Orthorhombic TiW3B4 from first principles

This crystal was derived from TaW3B4 (Pmm2) by replacing Ta by Ti.

Our DFT code relaxed the cell in r2SCAN, with our DFT code's soft PAW datasets, plane waves to 500 eV, Gaussian smearing of 0.1 eV. A copy was also relaxed with PBEsol (our DFT code).

Computing times, on virtual CPUs of a shared AMD EPYC server
Method | k-points | One run
r2SCAN (our DFT code) | 12×12×4 | 1.8 min on 1 CPU
PBEsol (our DFT code) | 12×12×4 | 54 s on 1 CPU
LAK (VASP) | 12×12×4 | not given
HSE06 (our DFT code) | 10×10×3 | 2.1 min on 2 CPUs
HISS (our DFT code) | 10×10×3 | 2.2 min on 2 CPUs
One run is the wall time to compute the 8-atom cell from scratch, at fixed geometry with those k-points, plus any analysis of its bands, orbitals and charges, which differs between methods.

The resistivity is only the part that phonons cause in a perfect, ordered crystal, by the Boltzmann equation with harmonic phonons and no thermal expansion. In tests, half of 74 compounds measured 1.1 to 2 times r2SCAN's value, or 1.2 to 2.1 times PBEsol's, in part from their defects. A quarter measured more, carbides often several times as much, and a few about a third less than was computed. Spin-orbit coupling is left out, and can matter with W: in tests with Ta, W, Re, Ir and Pt, leaving it out put the resistivity 4 to 36% low. The mean over directions is the inverse of the mean conductivity, and is near a polycrystal's value.

Formation energy (eV/atom): r2SCAN gives −0.605, PBEsol gives −0.640
Volume per atom (Å³): r2SCAN gives 10.29, PBEsol gives 10.18
Resistivity from phonons at 300 K (mean over directions), in μΩ cm: r2SCAN gives 16.7, PBEsol gives 16.3
Bulk modulus (GPa): PBEsol gives 327

It has no band gap in r2SCAN, and the states at the Fermi level are mainly W d and Ti d. It has none in HSE06 or HISS either. GAM in the program VASP disagrees on the formation energy, giving −0.847 eV/atom.

At 0 K, r2SCAN finds no imaginary vibration in a supercell of 256 atoms.

The crystal is orthorhombic, Pmm2 (No. 25), with a = 3.081 Å, b = 3.177 Å, c = 8.406 Å. Its sites are B 1a (0, 0, 0.710), 1b (0, 1/2, 0.203), 1c (1/2, 0, 0.585), 1d (1/2, 1/2, 0.083); Ti 1a (0, 0, 0.001); W 1b (0, 1/2, 0.499), 1c (1/2, 0, 0.290), 1d (1/2, 1/2, 0.791).